Relaxed structures: Hf3AlN

In Hf3AlN, one N atom in 6 was replaced by B, F or Se. All runs used one cell of 30 atoms, in which the atoms and the lattice relaxed.

B substituting for N in Hf3AlN (Cmcm), 1 in 6, relaxed in r2SCAN:
{"group": "C2/m", "cell": {"a": 11.358, "b": 9.984, "c": 8.928, "beta": 90.25}, "sites": [["Al", "4i", 0.2498, 0.5, 0.2502], ["Al", "8j", 0.2468, 0.1663, 0.2518], ["B", "2a", 0, 0, 0], ["Hf", "4i", 0.0403, 0, 0.2546], ["Hf", "4i", 0.1282, 0.5, 0.9563], ["Hf", "4i", 0.1285, 0.5, 0.5417], ["Hf", "8j", 0.0435, 0.3366, 0.251], ["Hf", "8j", 0.1288, 0.1684, 0.5392], ["Hf", "8j", 0.1308, 0.1734, 0.9566], ["N", "2c", 0, 0, 0.5], ["N", "4g", 0, 0.3345, 0], ["N", "4h", 0, 0.3331, 0.5]]}

B substituting for N in Hf3AlN (Cmcm), 1 in 6, relaxed in PBEsol:
{"group": "C2/m", "cell": {"a": 11.289, "b": 9.913, "c": 8.895, "beta": 90.27}, "sites": [["Al", "4i", 0.2499, 0, 0.7501], ["Al", "8j", 0.247, 0.1662, 0.2519], ["B", "2a", 0, 0, 0], ["Hf", "4i", 0.0395, 0, 0.2547], ["Hf", "4i", 0.1279, 0.5, 0.9568], ["Hf", "4i", 0.128, 0.5, 0.5408], ["Hf", "8j", 0.0421, 0.3362, 0.2508], ["Hf", "8j", 0.1282, 0.1682, 0.5388], ["Hf", "8j", 0.1308, 0.1737, 0.9574], ["N", "2c", 0, 0, 0.5], ["N", "4g", 0, 0.3346, 0], ["N", "4h", 0, 0.3333, 0.5]]}

B substituting for N in Hf3AlN (Cmcm), 1 in 6, relaxed in HSE06:
{"group": "C2/m", "cell": {"a": 11.372, "b": 9.995, "c": 8.945, "beta": 90.27}, "sites": [["Al", "4i", 0.2493, 0, 0.7494], ["Al", "8j", 0.2469, 0.1661, 0.2517], ["B", "2a", 0, 0, 0], ["Hf", "4i", 0.0394, 0, 0.2547], ["Hf", "4i", 0.1275, 0.5, 0.9567], ["Hf", "4i", 0.1279, 0.5, 0.5417], ["Hf", "8j", 0.0436, 0.3376, 0.2511], ["Hf", "8j", 0.1283, 0.1689, 0.5383], ["Hf", "8j", 0.1303, 0.174, 0.9565], ["N", "2c", 0, 0, 0.5], ["N", "4g", 0, 0.3342, 0], ["N", "4h", 0, 0.3328, 0.5]]}

F substituting for N in Hf3AlN (Cmcm), 1 in 6, relaxed in r2SCAN:
{"group": "C2/m", "cell": {"a": 11.332, "b": 9.977, "c": 8.869, "beta": 90.33}, "sites": [["Al", "4i", 0.2485, 0.5, 0.2483], ["Al", "8j", 0.2444, 0.1623, 0.2507], ["F", "2a", 0, 0, 0], ["Hf", "4i", 0.0422, 0, 0.2613], ["Hf", "4i", 0.1287, 0.5, 0.5426], ["Hf", "4i", 0.1302, 0.5, 0.9575], ["Hf", "8j", 0.045, 0.3342, 0.2505], ["Hf", "8j", 0.1299, 0.1691, 0.5438], ["Hf", "8j", 0.1358, 0.1776, 0.956], ["N", "2c", 0, 0, 0.5], ["N", "4g", 0, 0.3342, 0], ["N", "4h", 0, 0.3337, 0.5]]}

F substituting for N in Hf3AlN (Cmcm), 1 in 6, relaxed in PBEsol:
{"group": "C2/m", "cell": {"a": 11.251, "b": 9.918, "c": 8.843, "beta": 90.37}, "sites": [["Al", "4i", 0.2493, 0.5, 0.2483], ["Al", "8j", 0.245, 0.1622, 0.2507], ["F", "2a", 0, 0, 0], ["Hf", "4i", 0.0405, 0, 0.2611], ["Hf", "4i", 0.1284, 0.5, 0.5413], ["Hf", "4i", 0.1296, 0.5, 0.9583], ["Hf", "8j", 0.0439, 0.3343, 0.2509], ["Hf", "8j", 0.1295, 0.1689, 0.5423], ["Hf", "8j", 0.1348, 0.178, 0.9573], ["N", "2c", 0, 0, 0.5], ["N", "4g", 0, 0.3349, 0], ["N", "4h", 0, 0.3337, 0.5]]}

F substituting for N in Hf3AlN (Cmcm), 1 in 6, relaxed in HSE06:
{"group": "C2/m", "cell": {"a": 11.354, "b": 9.985, "c": 8.884, "beta": 90.34}, "sites": [["Al", "4i", 0.2488, 0.5, 0.2482], ["Al", "8j", 0.2445, 0.1624, 0.2506], ["F", "2a", 0, 0, 0], ["Hf", "4i", 0.0425, 0, 0.2619], ["Hf", "4i", 0.128, 0.5, 0.5426], ["Hf", "4i", 0.1299, 0.5, 0.9578], ["Hf", "8j", 0.0451, 0.3345, 0.2505], ["Hf", "8j", 0.1292, 0.1693, 0.5436], ["Hf", "8j", 0.1353, 0.1779, 0.9564], ["N", "2c", 0, 0, 0.5], ["N", "4g", 0, 0.3344, 0], ["N", "4h", 0, 0.3338, 0.5]]}

Se substituting for N in Hf3AlN (Cmcm), 1 in 6, relaxed in r2SCAN:
{"group": "C2/m", "cell": {"a": 11.397, "b": 10.145, "c": 8.963, "beta": 90.54}, "sites": [["Al", "4i", 0.2496, 0, 0.7504], ["Al", "8j", 0.243, 0.1619, 0.2539], ["Hf", "4i", 0.0466, 0, 0.2729], ["Hf", "4i", 0.128, 0.5, 0.9522], ["Hf", "4i", 0.1287, 0.5, 0.5423], ["Hf", "8j", 0.047, 0.3391, 0.2531], ["Hf", "8j", 0.1289, 0.1713, 0.5459], ["Hf", "8j", 0.1377, 0.1874, 0.9517], ["N", "2c", 0, 0, 0.5], ["N", "4g", 0, 0.3363, 0], ["N", "4h", 0, 0.3343, 0.5], ["Se", "2a", 0, 0, 0]]}

Se substituting for N in Hf3AlN (Cmcm), 1 in 6, relaxed in PBEsol:
{"group": "C2/m", "cell": {"a": 11.318, "b": 10.082, "c": 8.93, "beta": 90.54}, "sites": [["Al", "4i", 0.2488, 0, 0.7507], ["Al", "8j", 0.2432, 0.1616, 0.2542], ["Hf", "4i", 0.0456, 0, 0.2725], ["Hf", "4i", 0.1277, 0.5, 0.9525], ["Hf", "4i", 0.1282, 0.5, 0.5417], ["Hf", "8j", 0.046, 0.3388, 0.2527], ["Hf", "8j", 0.1281, 0.1712, 0.5453], ["Hf", "8j", 0.1373, 0.188, 0.9525], ["N", "2c", 0, 0, 0.5], ["N", "4g", 0, 0.3371, 0], ["N", "4h", 0, 0.3345, 0.5], ["Se", "2a", 0, 0, 0]]}

Se substituting for N in Hf3AlN (Cmcm), 1 in 6, relaxed in HSE06:
{"group": "C2/m", "cell": {"a": 11.417, "b": 10.15, "c": 8.975, "beta": 90.55}, "sites": [["Al", "4i", 0.2489, 0, 0.75], ["Al", "8j", 0.2429, 0.1618, 0.2537], ["Hf", "4i", 0.0463, 0, 0.2727], ["Hf", "4i", 0.1275, 0.5, 0.9524], ["Hf", "4i", 0.1282, 0.5, 0.5423], ["Hf", "8j", 0.0472, 0.34, 0.2533], ["Hf", "8j", 0.1282, 0.1716, 0.5455], ["Hf", "8j", 0.137, 0.1876, 0.952], ["N", "2c", 0, 0, 0.5], ["N", "4g", 0, 0.3364, 0], ["N", "4h", 0, 0.3343, 0.5], ["Se", "2a", 0, 0, 0]]}
